Relaxed structures: CsRbZrF6

A uniaxial stress strained CsRbZrF6 along [1-100]. Positive strain is tensile. The atoms and the rest of the lattice relaxed, so that the only stress is the imposed one.

CsRbZrF6 (P-3m1), relaxed in r2SCAN (VASP):
{"group": "P-3m1", "cell": {"a": 6.276, "c": 9.723}, "sites": [["Cs", "2d", "1/3", "2/3", 0.8497], ["F", "6i", 0.1548, 0.3097, 0.1153], ["F", "6i", 0.1563, 0.3126, 0.6122], ["Rb", "2d", "1/3", "2/3", 0.3481], ["Zr", "1a", 0, 0, 0], ["Zr", "1b", 0, 0, 0.5]]}

CsRbZrF6 (P-3m1), relaxed in PBEsol (VASP):
{"group": "P-3m1", "cell": {"a": 6.245, "c": 9.758}, "sites": [["Cs", "2d", "1/3", "2/3", 0.8489], ["F", "6i", 0.1553, 0.3106, 0.1145], ["F", "6i", 0.1564, 0.3129, 0.6121], ["Rb", "2d", "1/3", "2/3", 0.3468], ["Zr", "1a", 0, 0, 0], ["Zr", "1b", 0, 0, 0.5]]}

CsRbZrF6 (P-3m1), -1.5% uniaxial strain along [1-100], relaxed in r2SCAN (VASP):
{"group": "C2/m", "cell": {"a": 10.707, "b": 6.31, "c": 9.773, "beta": 90.18}, "sites": [["Cs", "4i", 0.1652, 0.5, 0.1509], ["F", "4i", 0.1569, 0, 0.1154], ["F", "4i", 0.1595, 0, 0.6104], ["F", "8j", 0.0777, 0.2332, 0.3872], ["F", "8j", 0.0783, 0.2309, 0.8852], ["Rb", "4i", 0.1665, 0.5, 0.6525], ["Zr", "2a", 0, 0, 0], ["Zr", "2c", 0, 0, 0.5]]}

CsRbZrF6 (P-3m1), -1.5% uniaxial strain along [1-100], relaxed in PBEsol (VASP):
{"group": "C2/m", "cell": {"a": 10.652, "b": 6.277, "c": 9.809, "beta": 90.2}, "sites": [["Cs", "4i", 0.1653, 0.5, 0.1518], ["F", "4i", 0.1574, 0, 0.1146], ["F", "4i", 0.16, 0, 0.6098], ["F", "8j", 0.0773, 0.2333, 0.387], ["F", "8j", 0.0785, 0.2316, 0.886], ["Rb", "4i", 0.1669, 0.5, 0.6539], ["Zr", "2a", 0, 0, 0], ["Zr", "2c", 0, 0, 0.5]]}

CsRbZrF6 (P-3m1), -0.75% uniaxial strain along [1-100], relaxed in r2SCAN (VASP):
{"group": "C2/m", "cell": {"a": 10.788, "b": 6.293, "c": 9.747, "beta": 90.09}, "sites": [["Cs", "4i", 0.1659, 0.5, 0.1506], ["F", "4i", 0.1558, 0, 0.1154], ["F", "4i", 0.1578, 0, 0.6114], ["F", "8j", 0.0779, 0.2316, 0.885], ["F", "8j", 0.078, 0.2338, 0.3875], ["Rb", "4i", 0.1666, 0.5, 0.6522], ["Zr", "2a", 0, 0, 0], ["Zr", "2c", 0, 0, 0.5]]}

CsRbZrF6 (P-3m1), -0.75% uniaxial strain along [1-100], relaxed in PBEsol (VASP):
{"group": "C2/m", "cell": {"a": 10.734, "b": 6.261, "c": 9.782, "beta": 90.1}, "sites": [["Cs", "4i", 0.166, 0.5, 0.1514], ["F", "4i", 0.1563, 0, 0.1146], ["F", "4i", 0.1584, 0, 0.6107], ["F", "8j", 0.0777, 0.234, 0.3873], ["F", "8j", 0.0781, 0.2323, 0.8857], ["Rb", "4i", 0.1668, 0.5, 0.6534], ["Zr", "2a", 0, 0, 0], ["Zr", "2c", 0, 0, 0.5]]}

CsRbZrF6 (P-3m1), +0.75% uniaxial strain along [1-100], relaxed in r2SCAN (VASP):
{"group": "C2/m", "cell": {"a": 10.952, "b": 6.261, "c": 9.699, "beta": 90.08}, "sites": [["Cs", "4i", 0.1674, 0.5, 0.8499], ["F", "4i", 0.1538, 0, 0.8847], ["F", "4i", 0.155, 0, 0.3872], ["F", "8j", 0.077, 0.2329, 0.1155], ["F", "8j", 0.0781, 0.235, 0.6121], ["Rb", "4i", 0.1667, 0.5, 0.3482], ["Zr", "2a", 0, 0, 0], ["Zr", "2c", 0, 0, 0.5]]}

CsRbZrF6 (P-3m1), +0.75% uniaxial strain along [1-100], relaxed in PBEsol (VASP):
{"group": "C2/m", "cell": {"a": 10.897, "b": 6.229, "c": 9.735, "beta": 90.09}, "sites": [["Cs", "4i", 0.1674, 0.5, 0.8491], ["F", "4i", 0.1544, 0, 0.8856], ["F", "4i", 0.1551, 0, 0.3874], ["F", "8j", 0.0772, 0.2336, 0.1147], ["F", "8j", 0.0781, 0.2353, 0.6121], ["Rb", "4i", 0.1664, 0.5, 0.3471], ["Zr", "2a", 0, 0, 0], ["Zr", "2c", 0, 0, 0.5]]}

CsRbZrF6 (P-3m1), +1.5% uniaxial strain along [1-100], relaxed in r2SCAN (VASP):
{"group": "C2/m", "cell": {"a": 11.034, "b": 6.246, "c": 9.676, "beta": 90.16}, "sites": [["Cs", "4i", 0.1681, 0.5, 0.8502], ["F", "4i", 0.1529, 0, 0.8848], ["F", "4i", 0.1537, 0, 0.3868], ["F", "8j", 0.0766, 0.2335, 0.1157], ["F", "8j", 0.078, 0.2356, 0.6121], ["Rb", "4i", 0.1666, 0.5, 0.3486], ["Zr", "2a", 0, 0, 0], ["Zr", "2c", 0, 0, 0.5]]}

CsRbZrF6 (P-3m1), +1.5% uniaxial strain along [1-100], relaxed in PBEsol (VASP):
{"group": "C2/m", "cell": {"a": 10.978, "b": 6.215, "c": 9.713, "beta": 90.2}, "sites": [["Cs", "4i", 0.1679, 0.5, 0.8493], ["F", "4i", 0.1533, 0, 0.8857], ["F", "4i", 0.1538, 0, 0.3869], ["F", "8j", 0.0769, 0.2342, 0.1149], ["F", "8j", 0.0781, 0.2358, 0.612], ["Rb", "4i", 0.1662, 0.5, 0.3473], ["Zr", "2a", 0, 0, 0], ["Zr", "2c", 0, 0, 0.5]]}

CsRbZrF6 (P-3m1), +1.5% uniaxial strain along [1-100], other dimensions held, relaxed in r2SCAN (VASP):
{"group": "C2/m", "cell": {"a": 11.034, "b": 6.276, "c": 9.723, "beta": 90.0}, "sites": [["Cs", "4i", 0.1677, 0.5, 0.1505], ["F", "4i", 0.153, 0, 0.115], ["F", "4i", 0.1538, 0, 0.613], ["F", "8j", 0.0764, 0.2324, 0.8848], ["F", "8j", 0.0777, 0.2345, 0.3883], ["Rb", "4i", 0.1664, 0.5, 0.6522], ["Zr", "2a", 0, 0, 0], ["Zr", "2c", 0, 0, 0.5]]}

CsRbZrF6 (P-3m1), +1.5% uniaxial strain along [1-100], other dimensions held, relaxed in PBEsol (VASP):
{"group": "C2/m", "cell": {"a": 10.978, "b": 6.244, "c": 9.758, "beta": 90.0}, "sites": [["Cs", "4i", 0.1676, 0.5, 0.1513], ["F", "4i", 0.1534, 0, 0.1143], ["F", "4i", 0.1539, 0, 0.6129], ["F", "8j", 0.0768, 0.2331, 0.8858], ["F", "8j", 0.0777, 0.2348, 0.3884], ["Rb", "4i", 0.1661, 0.5, 0.6535], ["Zr", "2a", 0, 0, 0], ["Zr", "2c", 0, 0, 0.5]]}
